Relaxed structures: WSiC2

The Si and W atoms of WSiC2 were arranged in different patterns on the sites that they share. All patterns used one cell of 16 atoms with 8 of these sites, and the atoms and the lattice relaxed.

WSiC2 (P3m1), P3m1 order with 38% unlike pairs, relaxed in PBEsol (VASP):
{"group": "P3m1", "cell": {"a": 3.091, "c": 22.279}, "sites": [["C", "1a", 0, 0, 0.2446], ["C", "1a", 0, 0, 0.4959], ["C", "1a", 0, 0, 0.746], ["C", "1a", 0, 0, 0.993], ["C", "1b", "1/3", "2/3", 0.3831], ["C", "1b", "1/3", "2/3", 0.8583], ["C", "1c", "2/3", "1/3", 0.1316], ["C", "1c", "2/3", "1/3", 0.6325], ["Si", "1a", 0, 0, 0.1567], ["Si", "1a", 0, 0, 0.4082], ["Si", "1a", 0, 0, 0.6598], ["Si", "1b", "1/3", "2/3", 0.7733], ["W", "1a", 0, 0, 0.9031], ["W", "1b", "1/3", "2/3", 0.2875], ["W", "1c", "2/3", "1/3", 0.0362], ["W", "1c", "2/3", "1/3", 0.5382]]}

WSiC2 (P3m1), P3m1 order with 25% unlike pairs, relaxed in PBEsol (VASP):
{"group": "P3m1", "cell": {"a": 3.089, "c": 22.173}, "sites": [["C", "1a", 0, 0, 0.0023], ["C", "1a", 0, 0, 0.2538], ["C", "1a", 0, 0, 0.4796], ["C", "1a", 0, 0, 0.7544], ["C", "1b", "1/3", "2/3", 0.3676], ["C", "1b", "1/3", "2/3", 0.8678], ["C", "1c", "2/3", "1/3", 0.1398], ["C", "1c", "2/3", "1/3", 0.6156], ["Si", "1a", 0, 0, 0.1677], ["Si", "1a", 0, 0, 0.3949], ["Si", "1b", "1/3", "2/3", 0.2816], ["Si", "1b", "1/3", "2/3", 0.7799], ["W", "1a", 0, 0, 0.6594], ["W", "1a", 0, 0, 0.9116], ["W", "1c", "2/3", "1/3", 0.0452], ["W", "1c", "2/3", "1/3", 0.5268]]}

WSiC2 (P3m1), P3m1 order with 12% unlike pairs, relaxed in PBEsol (VASP):
{"group": "P3m1", "cell": {"a": 3.095, "c": 22.093}, "sites": [["C", "1a", 0, 0, 0.007], ["C", "1a", 0, 0, 0.2593], ["C", "1a", 0, 0, 0.4873], ["C", "1a", 0, 0, 0.7357], ["C", "1b", "1/3", "2/3", 0.3734], ["C", "1b", "1/3", "2/3", 0.8715], ["C", "1c", "2/3", "1/3", 0.1449], ["C", "1c", "2/3", "1/3", 0.6009], ["Si", "1a", 0, 0, 0.1728], ["Si", "1a", 0, 0, 0.401], ["Si", "1b", "1/3", "2/3", 0.2871], ["Si", "1c", "2/3", "1/3", 0.5152], ["W", "1a", 0, 0, 0.6458], ["W", "1a", 0, 0, 0.9154], ["W", "1b", "1/3", "2/3", 0.7806], ["W", "1c", "2/3", "1/3", 0.0502]]}
